Magnetic moments of Tm4Pr2Co2Sn (Immm)

The starting structure is that of Tm6Ni2Sn (Immm), with the Tm on one of its sites replaced by Pr, and Ni replaced by Co.

VASP relaxed the atoms and the lattice in PBE, with PBE PAW potentials (Co, Sn_d, Pr_3, Tm_3), a 520 eV cutoff, Gaussian smearing of 0.1 eV and 4×4×4 k-points along the computed cell's own vectors. The spins are collinear and spin–orbit coupling is left out, so no moment has an orbital part. An atom's moment is the part within a sphere round it, so the atoms' moments needn't add up to the cell's.

Computing times, on virtual CPUs of a shared server
Method | k-points | Work | Runs | Total CPU time
PBE (VASP) | 4×4×4 | 1 cell of 18 atoms, relaxed | 5 | 8.1 h
A total includes any relaxation, mostly from another method's geometry, and further runs for band edges, spin states, other properties or references, whose cells and meshes can differ.

The 4f electrons of Pr are frozen in the core, as in Pr³⁺, so no computed moment includes theirs. By Hund's rules the free ion has 3.2 μB, from spin and orbit together, and a crystal's field can lower that. The 4f electrons of Tm are frozen in the core, as in Tm³⁺, so no computed moment includes theirs. By Hund's rules the free ion has 7 μB, from spin and orbit together, and a crystal's field can lower that. The PBE formation energy is against the pure elements, each relaxed by the same method, and has no fitted corrections. In a test on known compounds, such values lay typically 0.05 eV per atom from measured enthalpies, and over 0.18 in one case of ten. It doesn't show whether the crystal is stable against other compounds.

The crystal is orthorhombic, Immm (No. 71), with a = 9.360 Å, b = 9.665 Å, c = 10.116 Å. These and the sites are of the conventional cell, and the computed one has 18 atoms.

Element | Site | Position | Spin moment in PBE, without the 4f electrons of Pr and Tm (μB)
Co | 4h | 0, 0.1784, 1/2 | 0.00
Co | 4i | 0, 0, 0.1099 | 0.00
Sn | 2b | 1/2, 0, 0 | 0.00
Sn | 2d | 0, 1/2, 0 | 0.00
Pr | 8m | 0.1897, 0, 0.3211 | 0.00
Tm | 8l | 0, 0.2963, 0.2636 | 0.00
Tm | 8n | 0.2149, 0.1826, 0 | 0.00

Property | Method and value
Net spin moment of the 18-atom cell, without the 4f electrons of Pr and Tm | PBE gives 0.00 μB
Formation energy | PBE gives −0.287 eV/atom
Volume | PBE gives 25.42 Å³ per atom

In PBE the state given has no atom with a moment of 0.1 μB or more, and no gap or one of under 0.1 eV. Its spins started with sizes of 2.5 μB on Co. The crystal was first relaxed from a start with parallel spins, and two other patterns of signs were then tried at that geometry. Both ended with much the same moments as the first. An order that wasn't tried may lie lower. The relaxation kept the symmetry of the atoms and their starting spins. Any distortions of under 0.02 Å were then averaged out.